Relaxed structures: CdAl2O4

A uniaxial stress strained CdAl2O4 along [001]. Positive strain is tensile. Indices refer to the conventional cell of the ordered crystal (Fd-3m). The atoms and the rest of the lattice relaxed, so that the only stress is the imposed one.

CdAl2O4 (Fd-3m), -1.6% uniaxial strain along [001], relaxed in PBEsol (VASP):
{"group": "I4_1/amd", "origin": 2, "cell": {"a": 5.973, "c": 8.259}, "sites": [["Al", "8d", 0, 0, 0.5], ["Cd", "4a", 0, 0.25, 0.875], ["O", "16h", 0, 0.0421, 0.2683]]}

CdAl2O4 (Fd-3m), -1.6% uniaxial strain along [001], relaxed in LDA (CP2K):
{"group": "I4_1/amd", "origin": 2, "cell": {"a": 5.918, "c": 8.183}, "sites": [["Al", "8d", 0, 0, 0.5], ["Cd", "4a", 0, 0.25, 0.875], ["O", "16h", 0, 0.0424, 0.2685]]}

CdAl2O4 (Fd-3m), -0.8% uniaxial strain along [001], relaxed in PBEsol (VASP):
{"group": "I4_1/amd", "origin": 2, "cell": {"a": 5.954, "c": 8.326}, "sites": [["Al", "8d", 0, 0, 0.5], ["Cd", "4a", 0, 0.25, 0.875], ["O", "16h", 0, 0.0412, 0.2693]]}

CdAl2O4 (Fd-3m), -0.8% uniaxial strain along [001], relaxed in LDA (CP2K):
{"group": "I4_1/amd", "origin": 2, "cell": {"a": 5.899, "c": 8.249}, "sites": [["Al", "8d", 0, 0, 0.5], ["Cd", "4a", 0, 0.25, 0.875], ["O", "16h", 0, 0.0416, 0.2695]]}

CdAl2O4 (Fd-3m), +0.8% uniaxial strain along [001], relaxed in PBEsol (VASP):
{"group": "I4_1/amd", "origin": 2, "cell": {"a": 5.916, "c": 8.461}, "sites": [["Al", "8d", 0, 0, 0.5], ["Cd", "4a", 0, 0.25, 0.875], ["O", "16h", 0, 0.0395, 0.271]]}

CdAl2O4 (Fd-3m), +0.8% uniaxial strain along [001], relaxed in LDA (CP2K):
{"group": "I4_1/amd", "origin": 2, "cell": {"a": 5.861, "c": 8.382}, "sites": [["Al", "8d", 0, 0, 0.5], ["Cd", "4a", 0, 0.25, 0.875], ["O", "16h", 0, 0.0398, 0.2712]]}

CdAl2O4 (Fd-3m), +1.6% uniaxial strain along [001], relaxed in PBEsol (VASP):
{"group": "I4_1/amd", "origin": 2, "cell": {"a": 5.898, "c": 8.528}, "sites": [["Al", "8d", 0, 0, 0.5], ["Cd", "4a", 0, 0.25, 0.875], ["O", "16h", 0, 0.0387, 0.2719]]}

CdAl2O4 (Fd-3m), +1.6% uniaxial strain along [001], relaxed in LDA (CP2K):
{"group": "I4_1/amd", "origin": 2, "cell": {"a": 5.843, "c": 8.449}, "sites": [["Al", "8d", 0, 0, 0.5], ["Cd", "4a", 0, 0.25, 0.875], ["O", "16h", 0, 0.039, 0.272]]}

CdAl2O4 (Fd-3m), +1.6% uniaxial strain along [001], other dimensions held, relaxed in PBEsol (VASP):
{"group": "I4_1/amd", "origin": 2, "cell": {"a": 5.935, "c": 8.528}, "sites": [["Al", "8d", 0, 0, 0.5], ["Cd", "4a", 0, 0.25, 0.875], ["O", "16h", 0, 0.0394, 0.2714]]}

CdAl2O4 (Fd-3m), +1.6% uniaxial strain along [001], other dimensions held, relaxed in LDA (CP2K):
{"group": "I4_1/amd", "origin": 2, "cell": {"a": 5.88, "c": 8.449}, "sites": [["Al", "8d", 0, 0, 0.5], ["Cd", "4a", 0, 0.25, 0.875], ["O", "16h", 0, 0.0397, 0.2716]]}
